Computed properties of Ti2Cu2GeSiSb2 (P-4m2)

Ti2Cu2GeSiSb2 was modelled from Zr2Cu2GeSiSb2 (P-4m2) by replacing Zr by Ti.

We optimised the atoms and lattice with plane-wave r2SCAN in our DFT code, keeping the symmetry. For comparison we relaxed it with the hybrid HSE06 (our DFT code), PBEsol (our DFT code) and the machine-learned potential PET-OMat-S.

Computing times, on virtual CPUs of a shared AMD EPYC server
Method | k-points | One run
r2SCAN (our DFT code) | 11×11×4 | 76 s on 1 CPU
PBEsol (our DFT code) | 11×11×4 | 54 s on 1 CPU
r2SCAN-L (VASP) | 11×11×4 | not given
r2SCAN+SOC (our DFT code) | 11×11×4 | 1.8 min on 2 CPUs
HSE06 (our DFT code) | 9×9×3 | 53 s on 6 CPUs
PET-OMat-S | n/a | under 1 s on 1 CPU
PBEsol+DMFT (w2dynamics) | 10×10×4 | not given
One run is the wall time to compute the 8-atom cell from scratch, at fixed geometry with those k-points, plus any analysis of its bands, orbitals and charges, which differs between methods. DMFT's k-points and times are for primitive cells, which can have fewer atoms, and one run covers its bands and all the iterations of its loop.

HSE06 tends to make a metal's bands too wide and its moments too large, so a GGA is often nearer to measurement. The density of states is a broadened average over interpolated bands, and can be 20% or more from the value at the Fermi level itself.

Tetragonal, P-4m2 (No. 115), with a = 3.698 Å, c = 9.896 Å
Si 1d (0, 0, 1/2)
Cu 1a (0, 0, 0), 1b (1/2, 1/2, 0)
Ge 1c (1/2, 1/2, 1/2)
Ti 2g (0, 1/2, 0.298)
Sb 2g (1/2, 0, 0.193)

Property | r2SCAN | HSE06 | PBEsol | PET-OMat-S
Formation energy (eV/atom) | −0.282 | −0.334 | −0.327 | −0.258
Volume per atom (Å³) | 16.92 | 16.83 | 16.37 | 17.08
Bulk modulus (GPa) | 107 | 107 | 113 | 96
Density of states at E_F (states/eV per atom) | 0.28 | 0.21 | 0.34 | n/a
Shear modulus (GPa) | 53 | 55 | 51 | 38
Debye temperature from elasticity (K) | 358 | 363 | 349 | 304
Highest phonon at Γ (cm⁻¹) | n/a | 309 | 298 | 282

It has no band gap in r2SCAN. It has none in HSE06 either. Dynamical mean-field theory (PBEsol+DMFT in w2dynamics; U = 3.7 eV and J = 0.57 eV on Ti d; a static U of 2 eV on Sb p) describes the paramagnet at 600 K. Such results depend on U and J, and some true Mott insulators stay metals. The paramagnet is a Fermi liquid. It has a mass enhancement of 1.1 and no large unscreened d moment.

At 0 K, PBEsol finds no imaginary vibration at the zone centre.